Relaxed structures: NbMoV2O8

Biaxial strain was applied to NbMoV2O8 in the (001) plane. Positive strain is tensile. Indices refer to the conventional cell of the ordered crystal (Pmmm). The atoms and the rest of the lattice relaxed, so that the only stress is the imposed one.

NbMoV2O8 (Pmmm), -1.6% biaxial strain in the (001) plane, spin-polarized, relaxed in PBE (Quantum ESPRESSO):
{"group": "Pmmm", "cell": {"a": 2.877, "b": 6.563, "c": 6.802}, "sites": [["Mo", "1f", 0.5, 0.5, 0], ["Nb", "1g", 0, 0.5, 0.5], ["O", "2o", 0.5, 0.2031, 0], ["O", "2p", 0.5, 0.2927, 0.5], ["O", "2q", 0, 0, 0.3033], ["O", "2r", 0, 0.5, 0.2092], ["V", "1a", 0, 0, 0], ["V", "1d", 0.5, 0, 0.5]]}

NbMoV2O8 (Pmmm), -0.8% biaxial strain in the (001) plane, spin-polarized, relaxed in PBE (Quantum ESPRESSO):
{"group": "Pmmm", "cell": {"a": 2.9, "b": 6.616, "c": 6.779}, "sites": [["Mo", "1f", 0.5, 0.5, 0], ["Nb", "1g", 0, 0.5, 0.5], ["O", "2o", 0.5, 0.2035, 0], ["O", "2p", 0.5, 0.2945, 0.5], ["O", "2q", 0, 0, 0.3036], ["O", "2r", 0, 0.5, 0.2082], ["V", "1a", 0, 0, 0], ["V", "1d", 0.5, 0, 0.5]]}

NbMoV2O8 (Pmmm), +0.8% biaxial strain in the (001) plane, spin-polarized, relaxed in PBE (Quantum ESPRESSO):
{"group": "Pmmm", "cell": {"a": 2.947, "b": 6.723, "c": 6.732}, "sites": [["Mo", "1f", 0.5, 0.5, 0], ["Nb", "1g", 0, 0.5, 0.5], ["O", "2o", 0.5, 0.2045, 0], ["O", "2p", 0.5, 0.2984, 0.5], ["O", "2q", 0, 0, 0.304], ["O", "2r", 0, 0.5, 0.2063], ["V", "1a", 0, 0, 0], ["V", "1d", 0.5, 0, 0.5]]}

NbMoV2O8 (Pmmm), +1.6% biaxial strain in the (001) plane, spin-polarized, relaxed in PBE (Quantum ESPRESSO):
{"group": "Pmmm", "cell": {"a": 2.97, "b": 6.709, "c": 6.776}, "sites": [["Mo", "1d", 0.5, 0, 0.5], ["Nb", "1g", 0, 0.5, 0.5], ["O", "2m", 0, 0.3041, 0], ["O", "2n", 0, 0.2054, 0.5], ["O", "2s", 0.5, 0, 0.2053], ["O", "2t", 0.5, 0.5, 0.3004], ["V", "1a", 0, 0, 0], ["V", "1f", 0.5, 0.5, 0]]}

NbMoV2O8 (Pmmm), +1.6% biaxial strain in the (001) plane, other dimensions held, spin-polarized, relaxed in PBE (Quantum ESPRESSO):
{"group": "Pmmm", "cell": {"a": 2.97, "b": 6.755, "c": 6.776}, "sites": [["Mo", "1d", 0.5, 0, 0.5], ["Nb", "1g", 0, 0.5, 0.5], ["O", "2m", 0, 0.3052, 0], ["O", "2n", 0, 0.2058, 0.5], ["O", "2s", 0.5, 0, 0.205], ["O", "2t", 0.5, 0.5, 0.3006], ["V", "1a", 0, 0, 0], ["V", "1f", 0.5, 0.5, 0]]}
